Computed properties of CdMg4S4Te (R3m)

CdMg4S4Te was derived from CdZn4S4Te (R3m; itself made from ZnS by substitution) by replacing Zn by Mg.

Method
The geometry is from PBE (VASP, 450 eV cutoff) under symmetry constraints. Values from the machine-learned potential MACE-MPA-0 follow a separate relaxation.

Computing times, on virtual CPUs of a shared server
Method | k-points | One run
PBE (VASP) | 7×7×7 | 4.1 min on 1 CPU
MACE-MPA-0 | n/a | under 1 s on 1 CPU
One run is the wall time to compute the 10-atom cell from scratch, at fixed geometry with those k-points, plus any analysis of its bands, orbitals and charges, which differs between methods.

Spin-orbit coupling is left out of the properties listed below, though the crystal holds Te. The formation energy's elemental references include the S8 molecule.

Structure
The crystal is trigonal (R3m). Its primitive cell in extended XYZ format, in Å:
10
Lattice="2.0849 -3.6111 0 2.0849 3.6111 0 -2.0849 1.2037 17.0435" pbc="T T T"
S 0 0 16.02
S 2.085 1.204 12.823
S 0 2.407 9.642
S 0 0 2.433
Mg 0 0 13.556
Mg 2.085 1.204 10.355
Mg 2.085 -1.204 7.185
Mg 2.085 1.204 3.139
Cd 2.085 1.204 16.902
Te 2.085 1.204 5.945

Cd has 4 S at 2.56 to 2.58 Å.

Stability
At 0 K, MACE-MPA-0 finds no imaginary vibration in a supercell of 40 atoms.

Properties
Property | PBE | MACE-MPA-0
Band gap (eV) | 0.90 | n/a
Formation energy (eV/atom) | −1.117 | −1.124
Volume per atom (Å³) | 25.66 | 25.95
Bulk modulus (GPa) | n/a | 47
Harmonic-mean electron mass (m_e) | 0.224 | n/a
Harmonic-mean hole mass (m_e) | 0.46 | n/a

In PBE the gap is direct; the valence edge is mainly Te p.